Relaxed structures: TiVSi4

In TiVSi4, one Ti atom in 6 was replaced by Mn or Zr. All runs used one cell of 36 atoms, in which the atoms and the lattice relaxed.

TiVSi4 (C2), relaxed in PBEsol:
{"group": "C2", "cell": {"a": 3.451, "b": 13.018, "c": 3.551, "beta": 90.02}, "sites": [["Si", "2a", 0, 0.4409, 0], ["Si", "2a", 0, 0.7485, 0], ["Si", "2b", 0, 0.2463, 0.5], ["Si", "2b", 0, 0.5636, 0.5], ["Ti", "2b", 0, 0.897, 0.5], ["V", "2a", 0, 0.1037, 0]]}

Mn substituting for Ti in TiVSi4 (C2), 1 in 6, spin-polarized, relaxed in PBEsol:
36
Lattice="-7.0853 3.4266 0 -0.0006 -5.141 6.5173 0.0006 5.141 6.5173" pbc="T T T"
Si -3.597 1.828 0.805
Ti -1.85 0.016 1.329
Mn -5.314 3.427 1.638
Si -1.797 -1.71 3.278
Si -3.558 0.014 3.264
Si -0.018 -0.001 3.256
Si -5.317 1.722 3.332
Si -1.771 1.713 3.287
Si -3.524 3.428 3.256
Si -5.311 5.132 3.332
V -3.527 -1.719 5.143
V -0.038 -1.718 5.136
V -3.514 1.715 5.145
V -0.029 1.712 5.145
V -3.505 5.145 5.136
Si -5.314 3.427 5.635
Si -1.772 -3.428 5.741
Si -5.311 -0.023 5.685
Si -1.79 -0.013 5.71
Si -1.753 3.44 5.71
Si -5.317 6.876 5.685
Si -7.032 -0.116 7.322
Si -3.582 -0.109 7.332
Si -7.065 3.433 7.256
Si -3.562 3.42 7.256
Si -7.046 6.962 7.332
Ti -1.693 -1.73 7.847
Ti -5.318 1.688 7.838
Ti -1.771 1.713 7.831
Ti -5.31 5.165 7.838
Si -1.746 -0.004 9.795
Si -7.071 1.699 9.781
Si -3.541 1.699 9.765
Si -0.002 1.728 9.765
Si -5.314 3.427 9.803
V -0.016 0.005 11.66

Zr substituting for Ti in TiVSi4 (C2), 1 in 6, relaxed in PBEsol:
36
Lattice="-7.1225 3.4678 0 -0.001 -5.2038 6.563 0.001 5.2038 6.563" pbc="T T T"
Si -3.53 1.676 0.732
Zr -5.342 3.468 1.337
Ti -1.749 -0.012 1.353
Si -1.781 -1.741 3.318
Si -3.551 -0.005 3.301
Si -1.78 1.734 3.307
Si -0.022 -0.003 3.352
Si -5.338 1.714 3.4
Si -3.538 3.472 3.352
Si -5.345 5.222 3.4
V -3.546 -1.734 5.188
V -0.046 -1.731 5.212
V -3.509 1.737 5.207
V -0.052 1.731 5.207
V -3.514 5.199 5.212
Si -1.781 -3.47 5.695
Si -5.343 0.042 5.693
Si -1.778 -0.002 5.731
Si -5.342 3.468 5.736
Si -1.783 3.471 5.731
Si -5.34 6.894 5.693
Si -0.032 -3.412 7.295
Si -0.004 -0.001 7.339
Si -3.545 0.056 7.299
Si -0.016 3.412 7.299
Si -3.557 3.47 7.339
Ti -1.813 -1.723 7.916
Ti -5.346 1.74 7.937
Ti -1.78 1.734 7.925
Ti -5.338 5.196 7.937
Si -0.011 -1.731 9.864
Si -1.781 0.006 9.882
Si -3.56 1.735 9.866
Si -0.001 1.734 9.866
Si -5.342 3.468 9.909
V -0.016 -0.001 11.751
